Relaxed structures: HfNbCN

Films of HfNbCN with (11-20) faces were cut to different thicknesses. Each has the bulk's composition, and bare surfaces. The in-plane lattice was held at the bulk's, and all atoms relaxed.

The (11-20) surface of HfNbCN (P3m1), 4.6 Å film, relaxed in PBEsol (VASP):
12
Lattice="5.3811 0 0 0 5.3689 0 0 0 16.0998" pbc="T T F"
C 2.743 2.677 6.534
Hf 1.29 4.25 6.546
N 5.374 2.682 6.628
Nb 4.049 1.169 6.656
Hf 1.359 1.709 8.05
Nb 3.964 3.65 8.05
N 0.018 5.308 8.05
C 2.724 5.358 8.05
Nb 4.049 1.169 9.443
N 5.374 2.682 9.472
C 2.743 2.677 9.566
Hf 1.29 4.25 9.554

The (11-20) surface of HfNbCN (P3m1), 6.2 Å film, relaxed in PBEsol (VASP):
16
Lattice="5.3811 0 0 0 5.3689 0 0 0 17.6497" pbc="T T F"
Hf 1.315 4.249 6.511
C 2.732 2.682 6.583
Nb 4.022 1.144 6.667
N 5.362 2.717 6.694
Hf 1.357 1.721 8.035
N 5.379 5.342 7.973
C 2.733 5.36 7.959
Nb 4.005 3.63 8.065
Nb 4.005 0.945 9.585
Hf 1.357 4.405 9.615
C 2.733 2.675 9.691
N 5.379 2.658 9.677
N 5.362 0.032 10.956
Nb 4.022 3.828 10.982
Hf 1.315 1.565 11.139
C 2.732 5.367 11.066

The (11-20) surface of HfNbCN (P3m1), 7.7 Å film, relaxed in PBEsol (VASP):
20
Lattice="5.3811 0 0 0 5.3689 0 0 0 19.1995" pbc="T T F"
Hf 1.303 4.254 6.507
Nb 4.033 1.132 6.648
C 2.748 2.692 6.558
N 5.362 2.707 6.684
Hf 1.369 1.74 8.02
C 2.723 5.358 7.968
N 5.369 5.353 8.032
Nb 3.987 3.615 8.073
Nb 4.015 0.911 9.6
C 2.73 2.678 9.6
N 5.368 2.685 9.6
Hf 1.363 4.451 9.6
Nb 3.987 3.615 11.127
Hf 1.369 1.74 11.179
C 2.723 5.358 11.231
N 5.369 5.353 11.168
N 5.362 2.707 12.515
Nb 4.033 1.132 12.552
C 2.748 2.692 12.641
Hf 1.303 4.254 12.693

The (11-20) surface of HfNbCN (P3m1), 9.3 Å film, relaxed in PBEsol (VASP):
24
Lattice="5.3811 0 0 0 5.3689 0 0 0 20.7494" pbc="T T F"
Hf 1.312 4.254 6.492
C 2.747 2.695 6.558
Nb 4.035 1.129 6.651
N 5.364 2.716 6.687
Hf 1.366 1.742 8.016
C 2.729 5.358 7.966
N 5.365 5.351 8.021
Nb 3.991 3.606 8.073
Nb 4.002 0.905 9.597
C 2.723 2.68 9.61
N 5.356 2.69 9.64
Hf 1.369 4.455 9.579
N 5.356 0.006 11.11
C 2.723 5.364 11.139
Hf 1.369 1.771 11.17
Nb 4.002 3.59 11.153
Nb 3.991 0.922 12.676
N 5.365 2.666 12.728
Hf 1.366 4.426 12.734
C 2.729 2.674 12.783
N 5.364 0.032 14.063
Nb 4.035 3.813 14.098
C 2.747 0.011 14.191
Hf 1.312 1.57 14.257
